Relaxed structures: PdZnF4

One point defect at a time was put into PdZnF4: Pd vacancy; F interstitial. The perfect cell has 24 atoms. Its lattice was held, and the atoms relaxed.

PdZnF4 (I-4), relaxed in PBEsol:
{"group": "I-4", "cell": {"a": 6.509, "c": 4.382}, "sites": [["F", "8g", 0.1011, 0.7847, 0.7451], ["Pd", "2d", 0, 0.5, 0.75], ["Zn", "2a", 0, 0, 0]]}

A neutral Pd vacancy in PdZnF4 (I-4), 24-atom cell, spin-polarized, relaxed in PBEsol:
{"group": "I-42m", "cell": {"a": 9.205, "c": 8.765}, "sites": [["F", "8g", 0, 0.2217, 0.5], ["F", "8i", 0.1499, 0.1499, 0.9974], ["F", "16j", 0.1375, 0.3415, 0.2557], ["Pd", "2a", 0, 0, 0], ["Pd", "4d", 0, 0.5, 0.25], ["Zn", "8i", 0.1988, 0.1988, 0.4249]]}

A neutral F interstitial in PdZnF4 (I-4), 24-atom cell, spin-polarized, relaxed in PBEsol:
25
Lattice="-6.5086 0 4.3823 -6.5086 0 -4.3823 0 -6.5086 -4.3823" pbc="T T T"
F -5.113 -5.877 -5.486
F -9.106 -4.697 -5.472
F -4.656 -3.898 -3.377
F -8.384 -2.682 -3.375
F -7.141 -5.161 -3.344
Pd -6.52 -3.29 -3.309
F -5.899 -1.419 -3.345
F -0.618 -5.155 -3.199
F -11.156 -3.911 -3.23
Zn -9.695 -3.291 -2.13
Zn -3.343 -3.291 -2.134
F -5.099 -5.862 -1.161
F -7.94 -0.719 -1.16
F -6.52 -3.291 -1.096
F -10.441 -1.883 -1.087
F -1.418 -0.704 -1.104
Pd -9.774 -0.036 -1.119
Pd -3.265 -0.036 -1.074
F -9.091 -4.711 -1.03
F -3.948 -1.87 -1.034
Zn -6.52 -6.466 -0.061
Zn -6.52 -0.114 -0.059
Pd -6.519 -3.291 1.116
F -8.39 -2.67 1.151
F -5.91 -1.427 1.184
